Relaxed structures: InGa3B2P6

In InGa3B2P6, one Ga atom in 9 (site 2 of 3) was replaced by Al, Si or Ge. All runs used one cell of 36 atoms, in which the atoms and the lattice relaxed.

InGa3B2P6 (P3m1), relaxed in r2SCAN (GPAW):
{"group": "P3m1", "cell": {"a": 3.689, "c": 18.663}, "sites": [["B", "1b", "1/3", "2/3", 0.6761], ["B", "1b", "1/3", "2/3", 0.9911], ["Ga", "1a", 0, 0, 0.1515], ["Ga", "1a", 0, 0, 0.8358], ["Ga", "1b", "1/3", "2/3", 0.3254], ["In", "1a", 0, 0, 0.5078], ["P", "1a", 0, 0, 0.0245], ["P", "1a", 0, 0, 0.3735], ["P", "1a", 0, 0, 0.7092], ["P", "1b", "1/3", "2/3", 0.1995], ["P", "1b", "1/3", "2/3", 0.5707], ["P", "1b", "1/3", "2/3", 0.8848]]}

Al substituting for Ga (site 2 of 3) in InGa3B2P6 (P3m1), 1 in 9, relaxed in PBEsol (VASP):
{"group": "P31m", "cell": {"a": 6.33, "c": 18.566}, "sites": [["Al", "1a", 0, 0, 0.675], ["B", "1a", 0, 0, 0.0085], ["B", "1a", 0, 0, 0.3228], ["B", "2b", "1/3", "2/3", 0.0086], ["B", "2b", "1/3", "2/3", 0.3226], ["Ga", "2b", "1/3", "2/3", 0.6754], ["Ga", "3c", 0, 0.3333, 0.1641], ["Ga", "3c", 0, 0.3335, 0.8493], ["In", "3c", 0, 0.3339, 0.4925], ["P", "1a", 0, 0, 0.1151], ["P", "1a", 0, 0, 0.4284], ["P", "1a", 0, 0, 0.8012], ["P", "2b", "1/3", "2/3", 0.1152], ["P", "2b", "1/3", "2/3", 0.4281], ["P", "2b", "1/3", "2/3", 0.8011], ["P", "3c", 0, 0.3333, 0.2904], ["P", "3c", 0, 0.3336, 0.9759], ["P", "3c", 0, 0.3343, 0.6268]]}

Si substituting for Ga (site 2 of 3) in InGa3B2P6 (P3m1), 1 in 9, relaxed in PBEsol (VASP):
{"group": "P31m", "cell": {"a": 6.316, "c": 18.548}, "sites": [["B", "1a", 0, 0, 0.0085], ["B", "1a", 0, 0, 0.3211], ["B", "2b", "1/3", "2/3", 0.0077], ["B", "2b", "1/3", "2/3", 0.322], ["Ga", "2b", "1/3", "2/3", 0.6782], ["Ga", "3c", 0, 0.3319, 0.85], ["Ga", "3c", 0, 0.334, 0.1637], ["In", "3c", 0, 0.3314, 0.4922], ["P", "1a", 0, 0, 0.1151], ["P", "1a", 0, 0, 0.4269], ["P", "1a", 0, 0, 0.7965], ["P", "2b", "1/3", "2/3", 0.1142], ["P", "2b", "1/3", "2/3", 0.4283], ["P", "2b", "1/3", "2/3", 0.8025], ["P", "3c", 0, 0.3252, 0.6283], ["P", "3c", 0, 0.331, 0.9762], ["P", "3c", 0, 0.3336, 0.2901], ["Si", "1a", 0, 0, 0.6747]]}

Ge substituting for Ga (site 2 of 3) in InGa3B2P6 (P3m1), 1 in 9, relaxed in PBEsol (VASP):
{"group": "P31m", "cell": {"a": 6.319, "c": 18.666}, "sites": [["B", "1a", 0, 0, 0.0087], ["B", "1a", 0, 0, 0.3215], ["B", "2b", "1/3", "2/3", 0.0093], ["B", "2b", "1/3", "2/3", 0.3218], ["Ga", "2b", "1/3", "2/3", 0.6774], ["Ga", "3c", 0, 0.3332, 0.164], ["Ga", "3c", 0, 0.3347, 0.8512], ["Ge", "1a", 0, 0, 0.6747], ["In", "3c", 0, 0.3336, 0.4911], ["P", "1a", 0, 0, 0.1147], ["P", "1a", 0, 0, 0.4269], ["P", "1a", 0, 0, 0.8032], ["P", "2b", "1/3", "2/3", 0.115], ["P", "2b", "1/3", "2/3", 0.4268], ["P", "2b", "1/3", "2/3", 0.8021], ["P", "3c", 0, 0.3336, 0.2899], ["P", "3c", 0, 0.334, 0.9768], ["P", "3c", 0, 0.3365, 0.6255]]}
